Computed properties of TaTi3Mo4 (Pmmm)

This crystal was modelled from TaV3Mo4 (Pmmm) by replacing V by Ti.

r2SCAN: meta-GGA DFT, gave the structure
PBEsol: plane-wave DFT, relaxed for itself

Computing times, on virtual CPUs of a shared AMD EPYC server
Method | k-points | One run
r2SCAN | 13×9×5 | 1.7 min on 1 CPU
PBEsol | 13×9×5 | 54 s on 1 CPU
r2SCAN+SOC | 13×9×5 | 2.3 min on 2 CPUs
HISS | 11×7×4 | 94 s on 6 CPUs
HSE06 | 11×7×4 | 80 s on 6 CPUs
One run is the wall time to compute the 8-atom cell from scratch, at fixed geometry with those k-points, plus any analysis of its bands, orbitals and charges, which differs between methods.

The resistivity is only the part that phonons cause in a perfect, ordered crystal, by the Boltzmann equation with harmonic phonons and no thermal expansion. In tests, half of 74 compounds measured 1.1 to 2 times r2SCAN's value, or 1.2 to 2.1 times PBEsol's, in part from their defects. A quarter measured more, carbides often several times as much, and a few about a third less than was computed. Spin-orbit coupling is left out, and can matter with Ta: in tests with Ta, W, Re, Ir and Pt, leaving it out put the resistivity 4 to 36% low. With a mean free path under about 3 nm a real metal's resistivity begins to saturate. That is left out, and may be why PBEsol puts titanium's and vanadium's about 25% high. Vanadium's is 60% high in r2SCAN, which makes its coupling too strong. The mean over directions is the inverse of the mean conductivity, and is near a polycrystal's value.

The crystal is orthorhombic (Pmmm). Its primitive cell in fractional coordinates:
a, b, c = 3.177, 4.515, 8.894 Å; α, β, γ = 90°, 90°, 90°
Ti 0 0 0.5
Ti 0 0.5 0.2547
Ti 0 0.5 0.7453
Mo 0.5 0.5 0
Mo 0.5 0.5 0.5
Mo 0.5 0 0.2541
Mo 0.5 0 0.7459
Ta 0 0 0

At 0 K, r2SCAN finds no imaginary vibration in a supercell of 192 atoms.

Formation energy (eV/atom): r2SCAN gives −0.054, PBEsol gives −0.079
Volume per atom (Å³): r2SCAN gives 15.95, PBEsol gives 15.57
Resistivity from phonons at 300 K (mean over directions), in μΩ cm: PBEsol gives 28.05
Bulk modulus (GPa): PBEsol gives 199

It has no band gap in r2SCAN, and the states at the Fermi level are mainly Mo d and Ti d. It has none in HISS or HSE06 either.